Computed properties of Ga5BN4P2 (P3m1)

This crystal was derived from Ga5AlN4As2 (P3m1; itself made from GaN by substitution) by replacing Al by B, then replacing As by P.

We optimised the atoms and lattice with plane-wave r2SCAN in VASP, keeping the symmetry. For comparison we relaxed it with PBEsol (VASP) and the machine-learned potential PET-OMAD-S.

Computing times, on virtual CPUs of a shared Intel Xeon server
Method | k-points | One run
r2SCAN (VASP) | 11×11×2 | 3.8 min on 2 CPUs
PBEsol (VASP) | 11×11×2 | 2.7 min on 1 CPU
r2SCAN+rVV10 (VASP) | 11×11×2 | 12 min on 1 CPU
HSE06 (VASP) | 6×6×1 | 4.7 min on 12 CPUs
PET-OMAD-S | n/a | under 1 s on 1 CPU
One run is the wall time to compute the 12-atom cell from scratch, at fixed geometry with those k-points, plus any analysis of its bands, orbitals and charges, which differs between methods.

The formation energy's elemental references include orthorhombic P. The density of states is a broadened average over interpolated bands, and can be 20% or more from the value at the Fermi level itself.

Method | Formation energy (eV/atom) | Volume per atom (Å³) | Bulk modulus (GPa) | Density of states within 0.4 eV of E_F (states/eV per atom)
r2SCAN | −0.442 | 12.84 | n/a | 0.04
PBEsol | −0.399 | 12.74 | n/a | 0.07
PET-OMAD-S | −0.406 | 12.70 | 146 | n/a

It has no band gap in r2SCAN.

At 0 K, PET-OMAD-S finds no imaginary vibration in a supercell of 48 atoms.

The crystal is trigonal (P3m1). Its primitive cell in POSCAR format:
Ga5BN4P2
1.0
0 2.844 1.642
0 -2.844 1.642
16.5018 0 0
N B Ga P
4 1 5 2
Direct
0.3333 0.6667 0.8966
0.3333 0.6667 0.5313
0.6667 0.3333 0.0524
0.3333 0.6667 0.2093
0.3333 0.6667 0.3059
0.6667 0.3333 0.8595
0.3333 0.6667 0.6487
0.6667 0.3333 0.493
0.6667 0.3333 0.171
0.3333 0.6667 0.0154
0.6667 0.3333 0.7172
0.6667 0.3333 0.3496